Relaxed structures: RbNaLi2Cl6

In RbNaLi2Cl6 at 4.5 GPa, every Rb atom was replaced by Cs or Tl. Each began in the structure of RbNaLi2Cl6, and the atoms and the lattice relaxed at 4.5 GPa within its symmetry.

RbNaLi2Cl6 (P4/mmm), at 4.5 GPa, relaxed in PBEsol (GPAW):
{"group": "P4/mmm", "cell": {"a": 4.623, "c": 9.183}, "sites": [["Cl", "1a", 0, 0, 0], ["Cl", "1b", 0, 0, 0.5], ["Cl", "4i", 0, 0.5, 0.2239], ["Li", "2g", 0, 0, 0.2545], ["Na", "1c", 0.5, 0.5, 0], ["Rb", "1d", 0.5, 0.5, 0.5]]}

CsNaLi2Cl6 (P4/mmm), at 4.5 GPa, relaxed in PBEsol (GPAW):
{"group": "P4/mmm", "cell": {"a": 4.676, "c": 9.218}, "sites": [["Cl", "1c", 0.5, 0.5, 0], ["Cl", "1d", 0.5, 0.5, 0.5], ["Cl", "4i", 0, 0.5, 0.2166], ["Cs", "1b", 0, 0, 0.5], ["Li", "2h", 0.5, 0.5, 0.2545], ["Na", "1a", 0, 0, 0]]}

TlNaLi2Cl6 (Pmm2), at 4.5 GPa, relaxed in PBEsol (GPAW):
{"group": "Pmm2", "cell": {"a": 3.653, "b": 8.977, "c": 6.078}, "sites": [["Cl", "1a", 0, 0, 0.7433], ["Cl", "1b", 0, 0.5, 0.4613], ["Cl", "2g", 0, 0.3263, 0.9432], ["Cl", "2h", 0.5, 0.2075, 0.3489], ["Li", "2g", 0, 0.2264, 0.5713], ["Na", "1c", 0.5, 0, 0.0458], ["Tl", "1d", 0.5, 0.5, 0.147]]}
